Relaxed structures: HfGeTe

Films of HfGeTe with (100) faces were cut to different thicknesses. Each has the bulk's composition, and bare surfaces. The in-plane lattice was held at the bulk's, and all atoms relaxed.

HfGeTe (P4/nmm), relaxed in PBEsol:
{"group": "P4/nmm", "origin": 2, "cell": {"a": 3.838, "c": 8.443}, "sites": [["Ge", "2a", 0.25, 0.75, 0], ["Hf", "2c", 0.25, 0.25, 0.7529], ["Te", "2c", 0.25, 0.25, 0.3794]]}

The (100) surface of HfGeTe (P4/nmm), 3.8 Å film, relaxed in PBEsol:
6
Lattice="3.8379 0 0 0 8.4434 0 0 0 14.9189" pbc="T T F"
Te 0 3.852 5.692
Ge 1.919 7.889 6.898
Hf 1.919 2.478 7.315
Hf 0 5.965 7.604
Ge 0 0.554 8.021
Te 1.919 4.592 9.227

The (100) surface of HfGeTe (P4/nmm), 5.8 Å film, relaxed in PBEsol:
9
Lattice="3.8379 0 0 0 8.4434 0 0 0 16.8378" pbc="T T F"
Te 0 3.272 6.38
Ge 1.919 8.356 6.533
Hf 0 6.331 6.698
Ge 0 0.037 8.419
Hf 1.919 2.237 8.419
Te 1.919 5.143 8.419
Hf 0 6.331 10.14
Ge 1.919 8.356 10.305
Te 0 3.272 10.458

The (100) surface of HfGeTe (P4/nmm), 7.7 Å film, relaxed in PBEsol:
12
Lattice="3.8379 0 0 0 8.4434 0 0 0 18.7567" pbc="T T F"
Te 0 3.31 6.261
Ge 1.919 8.285 6.555
Hf 0 6.271 6.802
Hf 1.919 2.187 8.209
Ge 0 0.003 8.386
Te 1.919 5.213 8.561
Te 0 3.231 10.196
Ge 1.919 8.441 10.371
Hf 0 6.256 10.548
Hf 1.919 2.173 11.954
Ge 0 0.159 12.201
Te 1.919 5.134 12.496

The (100) surface of HfGeTe (P4/nmm), 9.6 Å film, relaxed in PBEsol:
15
Lattice="3.8379 0 0 0 8.4434 0 0 0 20.6756" pbc="T T F"
Te 0 3.283 6.331
Ge 1.919 8.325 6.531
Hf 0 6.322 6.762
Hf 1.919 2.18 8.291
Ge 0 0.035 8.406
Te 1.919 5.173 8.477
Ge 1.919 0.046 10.338
Te 0 3.179 10.338
Hf 0 6.362 10.338
Te 1.919 5.173 12.199
Ge 0 0.035 12.27
Hf 1.919 2.18 12.385
Hf 0 6.322 13.914
Ge 1.919 8.325 14.145
Te 0 3.283 14.345
